Hexagonal Ru11Ni from first principles

The starting structure is that of Ru (P6_3/mmc), with 1/12 of the Ru replaced by Ni in one ordered arrangement.

PBE: plane-wave DFT (VASP), gave the structure
PET-OMat-S: machine-learned potential, relaxed for itself
PBEsol: plane-wave DFT (our DFT code), relaxed for itself

Computing times, on virtual CPUs of a shared Intel Xeon (Granite Rapids) server
Method | k-points | One run
PBE (VASP) | 12×12×1 | not given
PBEsol (our DFT code) | 12×12×1 | 29 s on 1 CPU
r2SCAN (our DFT code) | 12×12×1 | 58 s on 1 CPU
PET-OMat-S | n/a | under 1 s on 1 CPU
One run is the wall time to compute the 12-atom cell from scratch, at fixed geometry with those k-points, plus any analysis of its bands, orbitals and charges, which differs between methods.

The density of states is a broadened average over interpolated bands, and can be 20% or more from the value at the Fermi level itself. The properties listed below are for a state with no moment on Ni.

data_Ru11Ni
_symmetry_space_group_name_H-M 'P-6m2'
_symmetry_Int_Tables_number 187
_cell_length_a 2.713
_cell_length_b 2.713
_cell_length_c 25.541
_cell_angle_alpha 90
_cell_angle_beta 90
_cell_angle_gamma 120
loop_
_atom_site_label
_atom_site_fract_x
_atom_site_fract_y
_atom_site_fract_z
Ni1 0.6667 0.3333 0.5
Ru1 0.3333 0.6667 0.4195
Ru2 0.6667 0.3333 0.337
Ru3 0.3333 0.6667 0.2528
Ru4 0.6667 0.3333 0.1681
Ru5 0.3333 0.6667 0.0842
Ru6 0.6667 0.3333 0

At 0 K, PET-OMat-S finds no imaginary vibration at the zone centre.

Formation energy (eV/atom): PBE gives 0.016, PET-OMat-S gives 0.024, PBEsol gives 0.018
Volume per atom (Å³): PBE gives 13.57, PET-OMat-S gives 13.58, PBEsol gives 13.12
Bulk modulus (GPa): PET-OMat-S gives 283
Density of states within 0.4 eV of E_F (states/eV per atom): PBE gives 0.93, PBEsol gives 0.87

It has no band gap in PBE, and the states at the Fermi level are mainly Ru d.